Relaxed structures: GeHf2O6

In GeHf2O6, every Ge atom was replaced by C, Zr or Sn. Each began in the structure of GeHf2O6, and the atoms and the lattice relaxed within its symmetry.

ZrHf2O6 (C222), held on the lattice of GeHf2O6, relaxed in PBEsol (VASP):
{"group": "C222", "cell": {"a": 5.994, "b": 10.05, "c": 6.48}, "sites": [["Hf", "4k", 0.25, 0.25, 0.3374], ["O", "4h", 0, 0.2018, 0.5], ["O", "8l", 0.2019, 0.4011, 0.1689], ["Zr", "2b", 0, 0.5, 0]]}
